Trigonal W2Ta2S5Te3 from first principles

This crystal was built from W2Mo2S5Te3 (P3m1; itself made from WS2 by substitution) by replacing Mo by Ta.

r2SCAN+D3(BJ): meta-GGA DFT (VASP), gave the structure
rev-vdW-DF2: plane-wave DFT (VASP), relaxed for itself

Computing times, on virtual CPUs of a shared Intel Xeon server
Method | k-points | One run
r2SCAN+D3(BJ) (VASP) | 11×11×1 | not given
r2SCAN+D3(BJ) (GPAW) | 11×11×1 | 2.9 min on 8 CPUs
rev-vdW-DF2 (VASP) | 11×11×1 | not given
HLE17 (VASP) | 11×11×1 | not given
r2SCAN+rVV10 (VASP) | 11×11×1 | not given
One run is the wall time to compute the 12-atom cell from scratch, at fixed geometry with those k-points, plus any analysis of its bands, orbitals and charges, which differs between methods.

The formation energy's elemental references include the S8 molecule. The density of states is a broadened average over interpolated bands, and can be 20% or more from the value at the Fermi level itself.

The crystal is trigonal (P3m1). Its primitive cell in fractional coordinates:
a, b, c = 3.372, 3.372, 25.995 Å; α, β, γ = 90°, 90°, 120°
S 0.3333 0.6667 0.318
S 0.6667 0.3333 0.0601
S 0.3333 0.6667 0.804
S 0.6667 0.3333 0.5725
S 0.6667 0.3333 0.6877
Ta 0.3333 0.6667 0.1166
Ta 0.6667 0.3333 0.8604
Te 0.3333 0.6667 0.4469
Te 0.6667 0.3333 0.1926
Te 0.3333 0.6667 0.9365
W 0.6667 0.3333 0.3743
W 0.3333 0.6667 0.6301

Method | Formation energy (eV/atom) | Volume per atom (Å³) | Density of states within 0.4 eV of E_F (states/eV per atom)
r2SCAN+D3(BJ) | −0.705 | 21.33 | 0.43
rev-vdW-DF2 | −0.667 | 21.27 | 0.50

It has no band gap in r2SCAN+D3(BJ), and the states at the Fermi level are mainly Ta d.